Trigonal YIr2O6 from first principles

The starting structure is a calculated one from the Alexandria database (agm005709659).

How was it computed?
We optimised the atoms and lattice with plane-wave r2SCAN in our DFT code, keeping the symmetry. We then ran the hybrid HSE06 (our DFT code) on the result. For comparison we relaxed it with PBEsol (our DFT code).

Computing times, on virtual CPUs of a shared AMD EPYC server
Method | k-points | One run
r2SCAN (our DFT code) | 7×7×6 | 57 s on 1 CPU
r2SCAN (VASP) | 7×7×6 | not given
PBEsol (our DFT code) | 7×7×6 | 42 s on 1 CPU
r2SCAN+SOC (VASP) | 7×7×6 | not given
MS-B86bl (VASP) | 7×7×6 | not given
r2SCAN (our DFT code, second run) | 7×7×6 | 45 s on 1 CPU
HSE06 (our DFT code) | 7×7×6 | 65 s on 8 CPUs
HSE12s (our DFT code) | 4×4×4 | 68 s on 2 CPUs
HSE06 (VASP) | 4×4×4 | not given
One run is the wall time to compute the 9-atom cell from scratch, at fixed geometry with those k-points, plus any analysis of its bands, orbitals and charges, which differs between methods.

Spin-orbit coupling is left out of the properties listed below, though the crystal holds Ir. The density of states is a broadened average over interpolated bands, and can be 20% or more from the value at the Fermi level itself. Bulk YIr2O6 was computed with parallel spins. At its relaxed geometry under PBEsol, one antiparallel start ends about 25 meV per magnetic atom lower, so the moment, gap and stability given are not the ground state's.

Where are the atoms?
data_YIr2O6
_symmetry_space_group_name_H-M 'P-31m'
_symmetry_Int_Tables_number 162
_cell_length_a 5.204
_cell_length_b 5.204
_cell_length_c 4.781
_cell_angle_alpha 90
_cell_angle_beta 90
_cell_angle_gamma 120
loop_
_atom_site_label
_atom_site_fract_x
_atom_site_fract_y
_atom_site_fract_z
O1 0 0.3583 0.2784
Y1 0 0 0
Ir1 0.3333 0.6667 0.5

What is known of its stability?
At 0 K, PBEsol finds no imaginary vibration at the zone centre.

What does the calculation predict?
Property | Method and value
Band gap (eV) | r2SCAN gives 0.02, HSE06 gives 0.36, PBEsol gives 0.00
Formation energy (eV/atom) | r2SCAN gives −1.659, PBEsol gives −1.536
Spin moment per atom (μB) | r2SCAN gives 0.33, HSE06 gives 0.33, PBEsol gives 0.32
Volume per atom (Å³) | r2SCAN gives 12.46, PBEsol gives 12.31
Bulk modulus (GPa) | PBEsol gives 162
Density of states at E_F (states/eV per atom) | PBEsol gives 0.51

The r2SCAN gap is so narrow that the bands may be crossed or inverted. Local-orbital LDA in the program SIESTA disagrees on the density of states at E_F, giving 1.23 states/eV per atom.